Relaxed structures: TiNiSi2

Biaxial strain was applied to TiNiSi2 in the (110) plane. Positive strain is tensile. Indices refer to the conventional cell of the ordered crystal (P4/mmm). On the tetragonal axes of the simpler crystal in which Ti and Ni aren't told apart, (110) is of the type {100}. The atoms and the rest of the lattice relaxed, so that the only stress is the imposed one.

TiNiSi2 (P4/mmm), -1.5% biaxial strain in the (110) plane, relaxed in PBEsol (VASP):
{"group": "Cmmm", "cell": {"a": 5.253, "b": 5.398, "c": 3.444}, "sites": [["Ni", "2c", 0, 0.5, 0.5], ["Si", "4e", 0.25, 0.25, 0], ["Ti", "2d", 0, 0, 0.5]]}

TiNiSi2 (P4/mmm), -0.75% biaxial strain in the (110) plane, relaxed in PBEsol (VASP):
{"group": "Cmmm", "cell": {"a": 5.293, "b": 5.364, "c": 3.471}, "sites": [["Ni", "2c", 0, 0.5, 0.5], ["Si", "4e", 0.25, 0.25, 0], ["Ti", "2d", 0, 0, 0.5]]}

TiNiSi2 (P4/mmm), +0.75% biaxial strain in the (110) plane, relaxed in PBEsol (VASP):
{"group": "Cmmm", "cell": {"a": 5.304, "b": 5.373, "c": 3.523}, "sites": [["Ni", "2c", 0, 0.5, 0.5], ["Si", "4e", 0.25, 0.25, 0], ["Ti", "2d", 0, 0, 0.5]]}

TiNiSi2 (P4/mmm), +1.5% biaxial strain in the (110) plane, relaxed in PBEsol (VASP):
{"group": "Cmmm", "cell": {"a": 5.277, "b": 5.413, "c": 3.549}, "sites": [["Ni", "2c", 0, 0.5, 0.5], ["Si", "4e", 0.25, 0.25, 0], ["Ti", "2d", 0, 0, 0.5]]}

TiNiSi2 (P4/mmm), +1.5% biaxial strain in the (110) plane, other dimensions held, relaxed in PBEsol (VASP):
{"group": "Cmmm", "cell": {"a": 5.333, "b": 5.413, "c": 3.549}, "sites": [["Ni", "2c", 0, 0.5, 0.5], ["Si", "4e", 0.25, 0.25, 0], ["Ti", "2d", 0, 0, 0.5]]}
